Relaxed structures: PdSe6Cl2

The amount of Te in PdSe6Cl2 was varied, by putting it in place of one Cl atom in cells of 36 and 18 atoms. In each cell the atoms and the lattice relaxed.

PdSe6Cl2 (P21/c), relaxed in r2SCAN+D3(BJ):
{"group": "P2_1/c", "cell": {"a": 4.321, "b": 8.497, "c": 12.953, "beta": 99.56}, "sites": [["Cl", "4e", 0.3771, 0.5303, 0.6478], ["Pd", "2a", 0, 0, 0], ["Se", "4e", 0.0232, 0.6341, 0.8583], ["Se", "4e", 0.1808, 0.6199, 0.1486], ["Se", "4e", 0.1808, 0.2308, 0.4929]]}

PdSe6Cl2 (P21/c), relaxed in rVV10:
{"group": "P2_1/c", "cell": {"a": 4.335, "b": 8.666, "c": 12.881, "beta": 99.41}, "sites": [["Cl", "4e", 0.3783, 0.5353, 0.6513], ["Pd", "2a", 0, 0, 0], ["Se", "4e", 0.0197, 0.6351, 0.8533], ["Se", "4e", 0.1817, 0.6209, 0.1522], ["Se", "4e", 0.1912, 0.2317, 0.4932]]}

Te substituting for Cl in PdSe6Cl2 (P21/c), 12.5% Te, spin-polarized, relaxed in r2SCAN+D3(BJ):
36
Lattice="8.5893 -0.0927 0.2254 0.0962 -8.5328 0.0278 -2.1671 0.0606 -12.95" pbc="T T T"
Se -1.266 -6.187 -12.891
Pd -2.16 0.061 -12.904
Pd 2.123 -0.032 -12.757
Se 1.421 -2.304 -12.63
Se 5.698 -2.347 -12.645
Se 1.81 -5.413 -11.015
Se -1.7 -3.164 -10.994
Se 2.63 -3.226 -10.886
Cl -0.964 -0.159 -10.934
Cl 3.476 -0.221 -10.887
Se 6.027 -5.411 -10.844
Cl -0.205 -4.485 -8.375
Se 0.699 -7.485 -8.321
Cl 4.019 -4.519 -8.257
Se 1.539 -1.076 -8.255
Se 4.95 -7.534 -8.175
Se 5.753 -1.142 -8.096
Se 1.883 -6.502 -6.481
Pd 1.028 -4.221 -6.433
Se 0.252 -1.918 -6.394
Se 6.163 -6.554 -6.348
Pd 5.342 -4.28 -6.29
Se 4.587 -1.979 -6.176
Se 0.673 -7.369 -4.599
Se 4.942 -7.369 -4.475
Cl 2.284 -3.986 -4.512
Se 1.454 -0.982 -4.544
Se 5.842 -0.978 -4.389
Te 6.799 -4.004 -4.186
Se 4.999 -3.46 -2.39
Se 3.919 -5.452 -1.854
Se -0.236 -5.321 -1.85
Cl 3.027 -8.55 -1.665
Se 0.609 -3.147 -1.723
Cl 7.456 -8.373 -1.649
Se 5.143 -6.286 0.015

Te substituting for Cl in PdSe6Cl2 (P21/c), 12.5% Te, spin-polarized, relaxed in rVV10:
36
Lattice="8.6205 -0.1277 0.2209 0.1294 -8.6995 0.0339 -2.1693 0.0797 -12.909" pbc="T T T"
Se -1.211 -6.281 -12.828
Pd 2.118 -0.06 -12.733
Pd 6.582 -8.733 -12.604
Se 1.401 -2.389 -12.634
Se 5.693 -2.393 -12.605
Se 1.825 -5.553 -10.916
Se -1.672 -3.189 -10.914
Cl -0.94 -0.177 -10.866
Se 2.637 -3.3 -10.818
Cl 3.485 -0.294 -10.829
Se 6.074 -5.524 -10.738
Cl -0.179 -4.607 -8.387
Se 0.738 -7.614 -8.326
Cl 4.061 -4.674 -8.296
Se 1.556 -1.089 -8.298
Se 5.003 -7.694 -8.191
Se 5.784 -1.191 -8.14
Se 1.975 -6.601 -6.45
Pd 1.054 -4.29 -6.404
Se 0.234 -1.947 -6.378
Se 6.266 -6.7 -6.324
Pd 5.398 -4.39 -6.289
Se 4.581 -2.054 -6.177
Se 0.749 -7.497 -4.51
Cl 2.334 -4.007 -4.452
Se 1.499 -0.995 -4.494
Se 5.015 -7.514 -4.388
Se 5.869 -1.026 -4.338
Te 6.878 -4.062 -4.156
Se 4.977 -3.512 -2.331
Se 3.914 -5.596 -1.874
Se -0.239 -5.425 -1.887
Se 0.607 -3.188 -1.772
Cl 3.05 -8.698 -1.715
Cl 7.49 -8.509 -1.672
Se 5.194 -6.46 0.029

Te substituting for Cl in PdSe6Cl2 (P21/c), 25% Te, relaxed in r2SCAN+D3(BJ):
18
Lattice="4.1527 0.521 -0.0486 1.0668 8.4417 0.1991 -2.5373 0.009 13.4108" pbc="T T T"
Pd 4.1 0.58 -0.015
Se 1.207 2.158 0.14
Se 3.897 6.907 0.122
Se 4.117 3.653 1.905
Se 0.826 5.268 2.023
Cl 1.804 8.174 2.384
Se 2.433 1.576 4.691
Cl 1.963 4.61 4.798
Se 0.205 7.314 5.003
Se -0.417 1.723 6.655
Pd 3.408 4.678 6.716
Se 3.17 7.109 6.912
Se 2.402 1.807 8.502
Te 1.074 4.308 8.57
Se 0.389 7.019 8.84
Cl 0.826 0.902 11.217
Se 1.735 3.804 11.591
Se 2.581 5.961 11.685

Te substituting for Cl in PdSe6Cl2 (P21/c), 25% Te, relaxed in rVV10:
18
Lattice="4.1478 0.5641 -0.0834 1.1297 8.6281 0.3508 -2.675 0.2458 13.5312" pbc="T T T"
Pd 4.081 0.682 -0.039
Se 1.29 2.213 0.254
Se 4.085 3.797 1.965
Se 0.777 5.427 2.157
Cl 1.759 8.344 2.614
Se 2.347 1.768 4.684
Cl 1.795 4.809 4.901
Se 0.163 7.578 5.176
Se -0.409 1.833 6.729
Pd -0.776 4.329 6.893
Se 3.098 7.382 7.103
Se 2.391 1.848 8.591
Te 1.177 4.464 8.643
Se 0.406 7.152 9.147
Cl 0.787 1.302 11.24
Se 1.726 4.232 11.649
Se 2.471 6.484 11.774
Se 1.174 7.425 13.682
